Relaxed structures: WVS4

One point defect at a time was put into WVS4: W vacancy; Cu interstitial. The perfect cell has 24 atoms. Its lattice was held, and the atoms relaxed.

A neutral Cu interstitial in WVS4 (P-6m2), 24-atom cell, relaxed in PBE+D3(BJ):
{"group": "P3m1", "cell": {"a": 6.294, "c": 11.851}, "sites": [["Cu", "1a", 0, 0, 0.8], ["S", "1a", 0, 0, 0.3668], ["S", "1a", 0, 0, 0.6233], ["S", "1c", "2/3", "1/3", 0.1448], ["S", "1c", "2/3", "1/3", 0.89], ["S", "3d", 0.001, 0.5005, 0.6332], ["S", "3d", 0.1671, 0.3341, 0.1403], ["S", "3d", 0.1734, 0.3468, 0.8956], ["S", "3d", 0.5008, 0.0017, 0.3659], ["V", "1a", 0, 0, 0.0188], ["V", "3d", 0.5057, 0.0114, 0.0188], ["W", "1c", "2/3", "1/3", 0.5003], ["W", "3d", 0.1691, 0.3382, 0.4982]]}
